Relaxed structures: Ni3AuInBi

In Ni3AuInBi, one In atom in 6 was replaced by Cd, Hg or Pb. All runs used one cell of 36 atoms, in which the atoms and the lattice relaxed.

Cd substituting for In in Ni3AuInBi (P3m1), 1 in 6, relaxed in r2SCAN:
{"group": "P31m", "cell": {"a": 7.703, "c": 10.894}, "sites": [["Au", "3c", 0, 0.3274, 0.985], ["Au", "3c", 0, 0.3389, 0.4865], ["Bi", "3c", 0, 0.6662, 0.1565], ["Bi", "3c", 0, 0.6767, 0.6587], ["Cd", "1a", 0, 0, 0.8515], ["In", "1a", 0, 0, 0.3478], ["In", "2b", "1/3", "2/3", 0.3572], ["In", "2b", "1/3", "2/3", 0.8569], ["Ni", "1a", 0, 0, 0.1009], ["Ni", "1a", 0, 0, 0.5861], ["Ni", "2b", "1/3", "2/3", 0.106], ["Ni", "2b", "1/3", "2/3", 0.6082], ["Ni", "3c", 0, 0.3339, 0.2419], ["Ni", "3c", 0, 0.353, 0.7417], ["Ni", "3c", 0, 0.6615, 0.9079], ["Ni", "3c", 0, 0.671, 0.4074]]}

Cd substituting for In in Ni3AuInBi (P3m1), 1 in 6, relaxed in PBEsol:
{"group": "P31m", "cell": {"a": 7.657, "c": 10.821}, "sites": [["Au", "3c", 0, 0.6621, 0.4881], ["Au", "3c", 0, 0.6714, 0.9868], ["Bi", "3c", 0, 0.3251, 0.6582], ["Bi", "3c", 0, 0.3334, 0.1561], ["Cd", "1a", 0, 0, 0.8504], ["In", "1a", 0, 0, 0.3482], ["In", "2b", "1/3", "2/3", 0.3564], ["In", "2b", "1/3", "2/3", 0.8562], ["Ni", "1a", 0, 0, 0.0993], ["Ni", "1a", 0, 0, 0.588], ["Ni", "2b", "1/3", "2/3", 0.1042], ["Ni", "2b", "1/3", "2/3", 0.6061], ["Ni", "3c", 0, 0.3296, 0.407], ["Ni", "3c", 0, 0.3372, 0.9074], ["Ni", "3c", 0, 0.6513, 0.7428], ["Ni", "3c", 0, 0.6657, 0.2429]]}

Cd substituting for In in Ni3AuInBi (P3m1), 1 in 6, relaxed in r2SCAN+rVV10:
{"group": "P31m", "cell": {"a": 7.665, "c": 10.83}, "sites": [["Au", "3c", 0, 0.328, 0.0142], ["Au", "3c", 0, 0.3382, 0.5129], ["Bi", "3c", 0, 0.6664, 0.8434], ["Bi", "3c", 0, 0.6756, 0.3412], ["Cd", "1a", 0, 0, 0.1492], ["In", "1a", 0, 0, 0.6517], ["In", "2b", "1/3", "2/3", 0.1437], ["In", "2b", "1/3", "2/3", 0.6436], ["Ni", "1a", 0, 0, 0.4123], ["Ni", "1a", 0, 0, 0.8998], ["Ni", "2b", "1/3", "2/3", 0.3932], ["Ni", "2b", "1/3", "2/3", 0.8952], ["Ni", "3c", 0, 0.3341, 0.7579], ["Ni", "3c", 0, 0.3503, 0.2581], ["Ni", "3c", 0, 0.662, 0.092], ["Ni", "3c", 0, 0.6705, 0.5923]]}

Hg substituting for In in Ni3AuInBi (P3m1), 1 in 6, relaxed in r2SCAN:
{"group": "P31m", "cell": {"a": 7.705, "c": 10.905}, "sites": [["Au", "3c", 0, 0.6619, 0.4872], ["Au", "3c", 0, 0.6632, 0.9873], ["Bi", "3c", 0, 0.3264, 0.6565], ["Bi", "3c", 0, 0.3316, 0.1556], ["Hg", "1a", 0, 0, 0.8517], ["In", "1a", 0, 0, 0.3484], ["In", "2b", "1/3", "2/3", 0.3578], ["In", "2b", "1/3", "2/3", 0.8575], ["Ni", "1a", 0, 0, 0.0982], ["Ni", "1a", 0, 0, 0.5881], ["Ni", "2b", "1/3", "2/3", 0.1087], ["Ni", "2b", "1/3", "2/3", 0.6087], ["Ni", "3c", 0, 0.3291, 0.4053], ["Ni", "3c", 0, 0.3321, 0.9045], ["Ni", "3c", 0, 0.6503, 0.7431], ["Ni", "3c", 0, 0.6641, 0.2432]]}

Hg substituting for In in Ni3AuInBi (P3m1), 1 in 6, relaxed in PBEsol:
{"group": "P31m", "cell": {"a": 7.66, "c": 10.828}, "sites": [["Au", "3c", 0, 0.6626, 0.4886], ["Au", "3c", 0, 0.6637, 0.9887], ["Bi", "3c", 0, 0.3277, 0.6564], ["Bi", "3c", 0, 0.3313, 0.1554], ["Hg", "1a", 0, 0, 0.8489], ["In", "1a", 0, 0, 0.348], ["In", "2b", "1/3", "2/3", 0.3572], ["In", "2b", "1/3", "2/3", 0.8571], ["Ni", "1a", 0, 0, 0.095], ["Ni", "1a", 0, 0, 0.589], ["Ni", "2b", "1/3", "2/3", 0.1071], ["Ni", "2b", "1/3", "2/3", 0.607], ["Ni", "3c", 0, 0.3291, 0.4053], ["Ni", "3c", 0, 0.3317, 0.905], ["Ni", "3c", 0, 0.6542, 0.744], ["Ni", "3c", 0, 0.6636, 0.244]]}

Hg substituting for In in Ni3AuInBi (P3m1), 1 in 6, relaxed in r2SCAN+rVV10:
{"group": "P31m", "cell": {"a": 7.667, "c": 10.841}, "sites": [["Au", "3c", 0, 0.3368, 0.012], ["Au", "3c", 0, 0.3373, 0.5122], ["Bi", "3c", 0, 0.6686, 0.8442], ["Bi", "3c", 0, 0.6723, 0.3434], ["Hg", "1a", 0, 0, 0.1496], ["In", "1a", 0, 0, 0.6512], ["In", "2b", "1/3", "2/3", 0.1431], ["In", "2b", "1/3", "2/3", 0.643], ["Ni", "1a", 0, 0, 0.4101], ["Ni", "1a", 0, 0, 0.9029], ["Ni", "2b", "1/3", "2/3", 0.3926], ["Ni", "2b", "1/3", "2/3", 0.8926], ["Ni", "3c", 0, 0.3361, 0.7564], ["Ni", "3c", 0, 0.3468, 0.2566], ["Ni", "3c", 0, 0.6681, 0.0951], ["Ni", "3c", 0, 0.6704, 0.5945]]}

Pb substituting for In in Ni3AuInBi (P3m1), 1 in 6, relaxed in r2SCAN:
{"group": "P31m", "cell": {"a": 7.723, "c": 10.94}, "sites": [["Au", "3c", 0, 0.6569, 0.0112], ["Au", "3c", 0, 0.6658, 0.5141], ["Bi", "3c", 0, 0.332, 0.844], ["Bi", "3c", 0, 0.3336, 0.3471], ["In", "1a", 0, 0, 0.6444], ["In", "2b", "1/3", "2/3", 0.1443], ["In", "2b", "1/3", "2/3", 0.6436], ["Ni", "1a", 0, 0, 0.3997], ["Ni", "1a", 0, 0, 0.8917], ["Ni", "2b", "1/3", "2/3", 0.3938], ["Ni", "2b", "1/3", "2/3", 0.893], ["Ni", "3c", 0, 0.3314, 0.0964], ["Ni", "3c", 0, 0.3329, 0.5964], ["Ni", "3c", 0, 0.6606, 0.2575], ["Ni", "3c", 0, 0.6662, 0.757], ["Pb", "1a", 0, 0, 0.1439]]}

Pb substituting for In in Ni3AuInBi (P3m1), 1 in 6, relaxed in PBEsol:
{"group": "P31m", "cell": {"a": 7.679, "c": 10.865}, "sites": [["Au", "3c", 0, 0.3347, 0.4877], ["Au", "3c", 0, 0.341, 0.9903], ["Bi", "3c", 0, 0.667, 0.6529], ["Bi", "3c", 0, 0.6677, 0.1557], ["In", "1a", 0, 0, 0.3538], ["In", "2b", "1/3", "2/3", 0.3561], ["In", "2b", "1/3", "2/3", 0.8555], ["Ni", "1a", 0, 0, 0.1048], ["Ni", "1a", 0, 0, 0.5971], ["Ni", "2b", "1/3", "2/3", 0.1054], ["Ni", "2b", "1/3", "2/3", 0.6051], ["Ni", "3c", 0, 0.3336, 0.2442], ["Ni", "3c", 0, 0.34, 0.7435], ["Ni", "3c", 0, 0.6676, 0.9041], ["Ni", "3c", 0, 0.6678, 0.4036], ["Pb", "1a", 0, 0, 0.8541]]}

Pb substituting for In in Ni3AuInBi (P3m1), 1 in 6, relaxed in r2SCAN+rVV10:
{"group": "P31m", "cell": {"a": 7.684, "c": 10.882}, "sites": [["Au", "3c", 0, 0.334, 0.4867], ["Au", "3c", 0, 0.3427, 0.9894], ["Bi", "3c", 0, 0.666, 0.653], ["Bi", "3c", 0, 0.668, 0.1561], ["In", "1a", 0, 0, 0.3551], ["In", "2b", "1/3", "2/3", 0.356], ["In", "2b", "1/3", "2/3", 0.8554], ["Ni", "1a", 0, 0, 0.1065], ["Ni", "1a", 0, 0, 0.6001], ["Ni", "2b", "1/3", "2/3", 0.1062], ["Ni", "2b", "1/3", "2/3", 0.6053], ["Ni", "3c", 0, 0.3338, 0.2435], ["Ni", "3c", 0, 0.3384, 0.743], ["Ni", "3c", 0, 0.6671, 0.4037], ["Ni", "3c", 0, 0.6687, 0.9037], ["Pb", "1a", 0, 0, 0.8553]]}
